Orthorhombic Hf4Ir from first principles

This crystal was derived from Zr4Co (Ibam) by replacing Zr by Hf, then replacing Co by Ir.

PBEsol: plane-wave DFT (GPAW), gave the structure
PET-OMat-S: machine-learned potential, relaxed for itself
r2SCAN: meta-GGA DFT (VASP), at the PBEsol geometry

Computing times, on virtual CPUs of a shared AMD EPYC server
Method | k-points | One run
PBEsol (GPAW) | 6×6×6 | 5.9 min on 8 CPUs
r2SCAN (VASP) | 6×6×6 | not given
PET-OMat-S | n/a | under 1 s on 1 CPU
One run is the wall time to compute the 10-atom cell from scratch, at fixed geometry with those k-points, plus any analysis of its bands, orbitals and charges, which differs between methods.

A machine-learned potential finds that this structure, once disturbed, distorts and gains at least 32 meV per atom. The density of states is a broadened average over interpolated bands, and can be 20% or more from the value at the Fermi level itself.

The crystal is orthorhombic (Ibam). Its primitive cell in fractional coordinates:
a, b, c = 5.366, 5.93, 7.622 Å; α, β, γ = 112.89°, 69.39°, 90°
Ir 0.75 0 0
Ir 0.25 0 0
Hf 0.3176 0.3288 0.3647
Hf 0.6824 0.6712 0.6353
Hf 0.1824 0.9641 0.6353
Hf 0.8176 0.0359 0.3647
Hf 0.084 0.5705 0.8319
Hf 0.916 0.4295 0.1681
Hf 0.416 0.7386 0.1681
Hf 0.584 0.2614 0.8319

At 0 K, PET-OMat-S finds almost no stiffness against one strain.

Property | PBEsol | PET-OMat-S | r2SCAN
Formation energy (eV/atom) | −0.270 | −0.302 | n/a
Volume per atom (Å³) | 20.65 | 21.35 | n/a
Density of states at E_F (states/eV per atom) | 1.17 | n/a | 0.99

It has no band gap in PBEsol, and the states at the Fermi level are mainly Hf d.